Crystal record: YMn4Si4 (P42/n)

The starting structure is that of LaRu4B4 (P42/n), with Ru replaced by Mn, La replaced by Y, and B replaced by Si.

VASP relaxed the atoms and the lattice in PBE, with PBE PAW potentials (Si, Mn_pv, Y_sv), a 520 eV cutoff, Gaussian smearing of 0.1 eV and 4×4×6 k-points along the computed cell's own vectors. The spins are collinear and spin–orbit coupling is left out, so no moment has an orbital part. An atom's moment is the part within a sphere round it, so the atoms' moments needn't add up to the cell's. In a test, a search of spin orders like the one below ended with antiparallel spins for three in four known antiferromagnets, and with parallel ones for seven in eight ferromagnets.

Computing times, on virtual CPUs of a shared server
Method | k-points | Work | Runs | Total CPU time
PBE (VASP) | 4×4×6 | 1 cell of 18 atoms, relaxed | 5 | 4.2 h
A total includes any relaxation, mostly from another method's geometry, and further runs for band edges, spin states, other properties or references, whose cells and meshes can differ.

The PBE formation energy is against the pure elements, each relaxed by the same method, and has no fitted corrections. In a test on known compounds, such values lay typically 0.05 eV per atom from measured enthalpies, and over 0.18 in one case of ten. It doesn't show whether the crystal is stable against other compounds.

The crystal is tetragonal (P42/n). Its 18-atom cell in extended XYZ format, in Å:
18
Lattice="7.7194 0 0 0 7.7194 0 0 0 4.4035" pbc="T T T"
Si 6.182 5.059 2.517
Si 6.52 2.323 0.315
Si 5.397 6.52 4.088
Si 5.059 1.537 1.886
Si 2.661 6.182 1.886
Si 2.323 1.199 4.088
Si 1.199 5.397 0.315
Si 1.537 2.661 2.517
Mn 0.943 2.956 0.35
Mn 6.816 2.917 2.552
Mn 4.763 0.943 4.054
Mn 2.917 0.904 1.852
Mn 4.802 6.816 1.852
Mn 2.956 6.777 4.054
Mn 6.777 4.763 0.35
Mn 0.904 4.802 2.552
Y 3.86 3.86 0
Y 0 0 2.202

Spin moments in μB, in the same order of atoms:
PBE: −0.02 −0.02 −0.02 −0.02 −0.02 −0.02 −0.02 −0.02 0.28 0.28 0.28 0.28 0.28 0.28 0.28 0.28 −0.05 −0.05

Property | Method and value
Net spin moment of the 18-atom cell | PBE gives 1.96 μB
Formation energy | PBE gives −0.352 eV/atom
Volume | PBE gives 14.58 Å³ per atom

In PBE the state given has parallel spins, and no gap or one of under 0.1 eV. Its spins started with sizes of 4 μB on Mn. The crystal was first relaxed from a start with parallel spins, and two other patterns of signs were then tried at that geometry. The first state is the one given. The nearest other had no atom with a moment of 0.1 μB or more, with a net moment of 0.00 μB for this cell, and lay 8 meV per atom of Mn above it. So small a difference leaves the true order open. The relaxation kept the symmetry of the atoms and their starting spins. Any distortions of under 0.02 Å were then averaged out.